TiRhNiCu (Pmmm)

This crystal was built from HfRhNiCu (Pmmm) by replacing Hf by Ti.

We optimised the atoms and lattice with plane-wave r2SCAN in our DFT code, keeping the symmetry. We then ran RPA@r2SCAN (VASP) on the result. For comparison we relaxed it with the hybrid HSE06 (our DFT code) and PBEsol (our DFT code).

Computing times, on virtual CPUs of a shared AMD EPYC server
Method | k-points | One run
r2SCAN (our DFT code) | 10×10×10 | 59 s on 1 CPU
PBEsol (our DFT code) | 10×10×10 | 35 s on 1 CPU
r2SCAN (our DFT code, second run) | 10×10×10 | 42 s on 1 CPU
OFR2 (VASP) | 10×10×10 | not given
HSE06 (our DFT code) | 8×8×8 | 75 s on 2 CPUs
HSEsol (our DFT code) | 8×8×8 | 72 s on 2 CPUs
RPA@r2SCAN (VASP) | n/a | not given
One run is the wall time to compute the 4-atom cell from scratch, at fixed geometry with those k-points, plus any analysis of its bands, orbitals and charges, which differs between methods. The RPA's time for a cell covers about twenty starts of its program, on the primitive cell and several k-meshes, which count as one run.

The properties listed below are for a state with no moment on Ni. The RPA's numerical error is about 5 meV per atom in a crystal with a clear gap and 15 in one without, or at times three times that, so it doesn't resolve smaller differences. Its formation energies count from magnetic elements whose own energies can be 0.1 to 0.2 eV per atom off. The Fermi velocity is from interpolated bands, which at times puts it 10 to 20% too low. HSE06 tends to make a metal's bands too wide and its moments too large, so a GGA is often nearer to measurement. The density of states is a broadened average over interpolated bands, and can be 20% or more from the value at the Fermi level itself.

The crystal is orthorhombic (Pmmm). Its primitive cell in JSON:
{"lattice_angstrom": [[-3.4566, 0.0, 0.0], [0.0, -3.7367, 0.0], [0.0, 0.0, 3.9013]], "species": ["Ni", "Cu", "Rh", "Ti"], "fractional": [[0.5, 0.0, 0.5], [0.0, 0.5, 0.5], [0.5, 0.5, 0.0], [0.0, 0.0, 0.0]]}

At 0 K, r2SCAN finds no imaginary vibration at the zone centre.

Property | r2SCAN | HSE06 | PBEsol | RPA@r2SCAN
Formation energy (eV/atom) | −0.500 | −0.526 | −0.497 | −0.463
Volume per atom (Å³) | 12.60 | 12.59 | 12.42 | n/a
Bulk modulus (GPa) | n/a | 203 | 213 | n/a
Density of states at E_F (states/eV per atom) | 0.25 | 0.18 | 0.28 | n/a
Shear modulus (GPa) | n/a | 95 | 102 | n/a
Debye temperature from elasticity (K) | n/a | 464 | 479 | n/a
Highest phonon at Γ (cm⁻¹) | 265 | 265 | 268 | n/a
Mean Fermi velocity (10⁵ m/s) | 3.2 | 4.2 | 3.0 | n/a

It has no band gap in r2SCAN. It has none in HSE06 or HSEsol either.